Computed properties of ZrNi2Sb2 (I4/mmm)

This crystal was built from ZrNi2P2 (I4/mmm) by replacing P by Sb.

VASP relaxed the cell in r2SCAN, with PBE PAW potentials (Ni, Zr_sv, Sb), a 450 eV cutoff, Gaussian smearing of 0.1 eV. That geometry also served for the hybrid HSE06 (VASP). A copy was also relaxed with PBEsol (VASP) and the machine-learned potential PET-OMat-S.

Computing times, on virtual CPUs of a shared Intel Xeon server
Method | k-points | One run
r2SCAN (VASP) | 11×11×11 | not given
PBEsol (VASP) | 11×11×11 | not given
LAK (VASP) | 11×11×11 | not given
MS-PBEl (VASP) | 11×11×11 | not given
HSE06 (VASP) | 10×10×10 | not given
PET-OMat-S | n/a | under 1 s on 1 CPU
PBEsol+DMFT (w2dynamics) | 12×12×12 | 6.6 min on 8 CPUs
One run is the wall time to compute the 5-atom cell from scratch, at fixed geometry with those k-points, plus any analysis of its bands, orbitals and charges, which differs between methods. HSE06 (VASP) takes its exact exchange from every second k-point along each axis. DMFT's k-points and times are for primitive cells, which can have fewer atoms, and one run covers its bands and all the iterations of its loop.

The cell's proportions changed by 25% as it relaxed. A machine-learned potential finds that this structure, once disturbed, distorts and gains at least 102 meV per atom. The properties listed below are for a state with no moment on Ni. Optical values are for the mean permittivity over polarisations, from direct transitions, broadened by 0.1 eV or more, and lack excitons, local fields and phonons. They have a k-mesh of their own (20×20×20), which can leave them a few per cent off. Free electrons have Gaussian fillings of 0.2 eV here, and an assumed damping of 0.1 eV. In tests on known metals, the reflectance of orange or red light was typically 5 points off, but up to 30 in coloured ones such as copper and gold. In tests on known crystals, the index and extinction at 193 nm were typically 0.1 off, and at times 0.6. HSE06 tends to make a metal's bands too wide and its moments too large, so a GGA is often nearer to measurement. The density of states is a broadened average over interpolated bands, and can be 20% or more from the value at the Fermi level itself.

Property | r2SCAN | HSE06 | PBEsol | PET-OMat-S
Formation energy (eV/atom) | −0.242 | n/a | −0.269 | −0.218
Volume per atom (Å³) | 18.21 | n/a | 17.80 | 18.25
Reflectance at 589 nm (%) | 51.1 | n/a | 50.9 | n/a
Refractive index at 589 nm | 2.89 | n/a | 3.04 | n/a
Extinction coefficient at 193 nm | 2.16 | n/a | 2.39 | n/a
Bulk modulus (GPa) | n/a | n/a | 125 | 117
Density of states at E_F (states/eV per atom) | 0.51 | 0.36 | 0.54 | n/a
Highest phonon at Γ (cm⁻¹) | n/a | n/a | 237 | 235

It has no band gap in r2SCAN, and the states at the Fermi level are mainly Ni d and Zr d. It has none in HSE06 either. Dynamical mean-field theory (PBEsol+DMFT in w2dynamics; U = 8.5 eV and J = 0.93 eV on Ni d; a static U of 2 eV on Sb p) describes the paramagnet at 600 K. Such results depend on U and J, and some true Mott insulators stay metals. The paramagnet is a Fermi liquid. It has a mass enhancement of 1.2 and no large unscreened d moment.

At 0 K, PET-OMat-S finds it unstable, with imaginary vibration in a supercell of 40 atoms (down to 37i cm⁻¹).

The crystal is tetragonal (I4/mmm). Its primitive cell in POSCAR format:
ZrNi2Sb2
1.0
-3.838 0 0
0 3.838 0
1.919 -1.919 -6.1805
Sb Ni Zr
2 2 1
Direct
0.6214 0.6214 0.2429
0.3786 0.3786 0.7571
0.75 0.25 0.5
0.25 0.75 0.5
0 0 0